Relaxed structures: CaH2S2

In CaH2S2, every S atom was replaced by O, Se or Te. Each began in the structure of CaH2S2, and the atoms and the lattice relaxed within its symmetry.

CaH2S2 (P-3m1), relaxed in LDA (SIESTA):
{"group": "P-3m1", "cell": {"a": 4.244, "c": 5.543}, "sites": [["Ca", "1a", 0, 0, 0], ["H", "2d", "1/3", "2/3", 0.4874], ["S", "2d", "1/3", "2/3", 0.2374]]}

CaH2O2 (P-3m1), relaxed in r2SCAN+rVV10 (our DFT code):
{"group": "P-3m1", "cell": {"a": 3.568, "c": 4.761}, "sites": [["Ca", "1a", 0, 0, 0], ["H", "2d", "1/3", "2/3", 0.4426], ["O", "2d", "1/3", "2/3", 0.2403]]}

CaH2O2 (P-3m1), relaxed in rVV10 (our DFT code):
{"group": "P-3m1", "cell": {"a": 3.6, "c": 4.803}, "sites": [["Ca", "1a", 0, 0, 0], ["H", "2d", "1/3", "2/3", 0.4426], ["O", "2d", "1/3", "2/3", 0.2398]]}

CaH2Se2 (P-3m1), relaxed in r2SCAN+rVV10 (our DFT code):
{"group": "P-3m1", "cell": {"a": 4.542, "c": 6.064}, "sites": [["Ca", "1a", 0, 0, 0], ["H", "2d", "1/3", "2/3", 0.4684], ["Se", "2d", "1/3", "2/3", 0.2271]]}

CaH2Se2 (P-3m1), relaxed in rVV10 (our DFT code):
{"group": "P-3m1", "cell": {"a": 4.588, "c": 6.022}, "sites": [["Ca", "1a", 0, 0, 0], ["H", "2d", "1/3", "2/3", 0.4745], ["Se", "2d", "1/3", "2/3", 0.228]]}

CaH2Te2 (P-3m1), unstable to distortion according to a learned potential, relaxed in rVV10 (our DFT code):
{"group": "P-3m1", "cell": {"a": 4.931, "c": 6.46}, "sites": [["Ca", "1a", 0, 0, 0], ["H", "2d", "1/3", "2/3", 0.4886], ["Te", "2d", "1/3", "2/3", 0.2285]]}

CaH2Te2 (P-3m1), unstable to distortion according to a learned potential, relaxed in LDA (SIESTA):
{"group": "P-3m1", "cell": {"a": 4.788, "c": 6.215}, "sites": [["Ca", "1a", 0, 0, 0], ["H", "2d", "1/3", "2/3", 0.5049], ["Te", "2d", "1/3", "2/3", 0.2328]]}

CaH2Se2 (P-3m1), held on the lattice of CaH2S2, relaxed in r2SCAN+rVV10 (our DFT code):
{"group": "P-3m1", "cell": {"a": 4.34, "c": 5.82}, "sites": [["Ca", "1a", 0, 0, 0], ["H", "2d", "1/3", "2/3", 0.4938], ["Se", "2d", "1/3", "2/3", 0.243]]}

CaH2Se2 (P-3m1), held on the lattice of CaH2S2, relaxed in rVV10 (our DFT code):
{"group": "P-3m1", "cell": {"a": 4.364, "c": 5.796}, "sites": [["Ca", "1a", 0, 0, 0], ["H", "2d", "1/3", "2/3", 0.4995], ["Se", "2d", "1/3", "2/3", 0.2442]]}
